In2TeSe (Ima2)

The starting structure is that of InTe (I4/mcm), with 1/2 of the Te replaced by Se in one ordered arrangement.

How was it computed?
VASP relaxed the cell in PBEsol, with PBE PAW potentials (Se, In_d, Te), a 450 eV cutoff, Gaussian smearing of 0.1 eV. A copy was also relaxed with the machine-learned potential PET-MAD-S 1.6.

Computing times, on virtual CPUs of a shared AMD EPYC server
Method | k-points | One run
PBEsol (VASP) | 7×7×7 | 3.7 min on 2 CPUs
r2SCAN (VASP) | 7×7×7 | 9.3 min on 2 CPUs
TM (VASP) | 7×7×7 | 69 min on 2 CPUs
PET-MAD-S 1.6 | n/a | under 1 s on 1 CPU
One run is the wall time to compute the 8-atom cell from scratch, at fixed geometry with those k-points, plus any analysis of its bands, orbitals and charges, which differs between methods.

A machine-learned potential finds that this structure, once disturbed, distorts and gains at least 8 meV per atom.

Where are the atoms?
data_In2TeSe
_symmetry_space_group_name_H-M 'Ima2'
_symmetry_Int_Tables_number 46
_cell_length_a 6.873
_cell_length_b 8.165
_cell_length_c 8.161
_cell_angle_alpha 90
_cell_angle_beta 90
_cell_angle_gamma 90
loop_
_atom_site_label
_atom_site_fract_x
_atom_site_fract_y
_atom_site_fract_z
Se1 0.25 0.3245 0.4283
In1 0 0 0.2512
In2 0 0 0.7593
Te1 0.25 0.6899 0.0611

What does the calculation predict?
Formation energy (eV/atom): PBEsol gives −0.323, PET-MAD-S 1.6 gives −0.470
Volume per atom (Å³): PBEsol gives 28.62, PET-MAD-S 1.6 gives 30.93

It has no band gap in PBEsol.

What is known of its stability?
At 0 K, PET-MAD-S 1.6 finds it unstable, with imaginary vibration at the zone centre (down to 40i cm⁻¹).